Relaxed structures: Li7TaO6

The amount of N in Li7TaO6 was varied, by putting it in place of one O atom (6-fold site) in cells of 28 and 14 atoms. In each cell the atoms and the lattice relaxed.

Li7TaO6 (R3), relaxed in PBEsol (VASP):
{"group": "R3", "cell": {"a": 5.532, "c": 14.556}, "sites": [["Li", "3a", 0, 0, 0.3457], ["Li", "9b", 0.0562, 0.34, 0.218], ["Li", "9b", 0.063, 0.6828, 0.4482], ["O", "9b", 0.0099, 0.7154, 0.9179], ["O", "9b", 0.0204, 0.3889, 0.7472], ["Ta", "3a", 0, 0, 0.9987]]}

N substituting for O (6-fold site) in Li7TaO6 (R3), 8.33% N, spin-polarized, relaxed in PBEsol (VASP):
28
Lattice="2.7627 4.7994 -0.013 5.563 -0.0217 0.0204 -0.0234 -3.1595 -9.7208" pbc="T T T"
Ta 2.759 1.623 -9.708
O 0.879 -1.837 -8.498
O 3.537 0.163 -8.531
O 6.741 1.636 -8.481
Li 4.516 -1.331 -8.036
Li 1.693 -0.229 -8.006
Li 4.924 1.558 -8.042
Li 0.702 -1.818 -6.526
Li 3.622 0.304 -6.544
Li 6.781 1.527 -6.509
O 4.414 -1.421 -6.01
O 1.816 -0.245 -6.029
O 4.871 1.705 -6.028
Li 5.561 -0.002 -5.026
Ta 2.768 -1.581 -4.837
O 6.272 1.799 -3.654
O 3.897 3.279 -3.713
O 3.597 -0.23 -3.642
Li 1.712 0.306 -3.191
Li 4.372 1.401 -3.234
Li 7.665 3.188 -3.181
Li 6.406 1.922 -1.666
Li 3.971 3.154 -1.748
Li 3.449 -0.249 -1.629
O 1.61 0.18 -1.2
O 7.659 3.286 -1.177
N 4.598 1.338 -1.122
Li 2.662 1.635 -0.171

N substituting for O (6-fold site) in Li7TaO6 (R3), 16.7% N, spin-polarized, relaxed in PBEsol (VASP):
14
Lattice="2.767 4.8376 0.0016 2.8219 -4.8693 0.0451 -2.8264 -1.5799 -4.8778" pbc="T T T"
Ta -2.797 -1.59 -4.866
O 1.151 -1.535 -3.681
O 0.892 -5.118 -3.608
O 0.702 1.808 -3.626
Li 1.629 -3.459 -3.192
Li -0.652 -1.627 -3.167
Li 1.728 0.295 -3.203
Li 1.233 -1.673 -1.707
Li 0.867 1.95 -1.671
Li 3.489 -0.28 -1.61
O 1.625 0.168 -1.186
O 2.122 3.308 -1.153
N 1.864 -3.51 -1.111
Li 2.68 1.614 -0.142
